Computed properties of RuIrW2O10 (Cm)

RuIrW2O10 was built from IrWO5 (Pm; itself made from Ta2O5 by substitution) by replacing 50% of the Ir by Ru in an ordered pattern.

VASP relaxed the cell in PBE, with PBE PAW potentials (O, Ru_pv, W_sv, Ir), a 520 eV cutoff, Gaussian smearing of 0.1 eV. A copy was also relaxed with the machine-learned potential PET-OMat-S.

Computing times, on virtual CPUs of a shared server
Method | k-points | One run
PBE (VASP) | 6×6×5 | 2.5 min on 4 CPUs
r2SCAN (VASP) | 6×6×5 | 5.3 min on 4 CPUs
PET-OMat-S | n/a | under 1 s on 1 CPU
One run is the wall time to compute the 14-atom cell from scratch, at fixed geometry with those k-points, plus any analysis of its bands, orbitals and charges, which differs between methods.

The density of states is a broadened average over interpolated bands, and can be 20% or more from the value at the Fermi level itself.

Method | Formation energy (eV/atom) | Volume per atom (Å³) | Bulk modulus (GPa) | Density of states within 0.4 eV of E_F (states/eV per atom)
PBE | −1.493 | 13.30 | n/a | 0.23
PET-OMat-S | n/a | 13.51 | 187 | n/a

It has no band gap in PBE, and the states at the Fermi level are mainly Ru d and O p.

At 0 K, PET-OMat-S finds no imaginary vibration at the zone centre.

data_RuIrW2O10
_symmetry_space_group_name_H-M 'Cm'
_symmetry_Int_Tables_number 8
_cell_length_a 7.916
_cell_length_b 7.556
_cell_length_c 6.534
_cell_angle_alpha 90
_cell_angle_beta 107.59
_cell_angle_gamma 90
loop_
_atom_site_label
_atom_site_fract_x
_atom_site_fract_y
_atom_site_fract_z
O1 0.0765 0.2461 0.8045
O2 0.4222 0.2501 0.1903
O3 0.3426 0 0.8712
O4 0.8433 0 0.8705
O5 0.6594 0 0.1386
O6 0.1615 0 0.146
O7 0.9968 0 0.4895
O8 0.4977 0 0.4892
W1 0.927 0 0.2004
W2 0.4226 0 0.1991
Ru1 0.0751 0 0.8021
Ir1 0.5766 0 0.8037